Relaxed structures: Mo2Se3Te

The amount of Ta in Mo2Se3Te was varied, by putting it in place of one Mo atom (next to 6 Se) in cells of 24 and 12 atoms. In each cell the atoms and the lattice relaxed.

Ta substituting for Mo (next to 6 Se) in Mo2Se3Te (P3m1), 12.5% Ta, relaxed in r2SCAN+D3(BJ) (VASP):
{"group": "P3m1", "cell": {"a": 6.772, "c": 13.101}, "sites": [["Mo", "1b", "1/3", "2/3", 0.2622], ["Mo", "3d", 0.3334, 0.1667, 0.262], ["Mo", "3d", 0.5002, 0.0004, 0.7445], ["Se", "1a", 0, 0, 0.3843], ["Se", "1b", "1/3", "2/3", 0.6215], ["Se", "1b", "1/3", "2/3", 0.8681], ["Se", "3d", 0.3367, 0.1684, 0.6199], ["Se", "3d", 0.337, 0.1685, 0.87], ["Se", "3d", 0.5001, 0.0003, 0.3845], ["Ta", "1a", 0, 0, 0.7446], ["Te", "1a", 0, 0, 0.1192], ["Te", "3d", 0.0002, 0.5001, 0.1192]]}

Ta substituting for Mo (next to 6 Se) in Mo2Se3Te (P3m1), 12.5% Ta, relaxed in PBE+D3(BJ) (VASP):
{"group": "P3m1", "cell": {"a": 6.716, "c": 12.814}, "sites": [["Mo", "1b", "1/3", "2/3", 0.2619], ["Mo", "3d", 0.3335, 0.1667, 0.2615], ["Mo", "3d", 0.5004, 0.0008, 0.7452], ["Se", "1a", 0, 0, 0.3878], ["Se", "1b", "1/3", "2/3", 0.6182], ["Se", "1b", "1/3", "2/3", 0.8729], ["Se", "3d", 0.3371, 0.1685, 0.6163], ["Se", "3d", 0.3375, 0.1687, 0.8752], ["Se", "3d", 0.5002, 0.0004, 0.388], ["Ta", "1a", 0, 0, 0.7453], ["Te", "1a", 0, 0, 0.1138], ["Te", "3d", 0.0003, 0.5002, 0.1138]]}
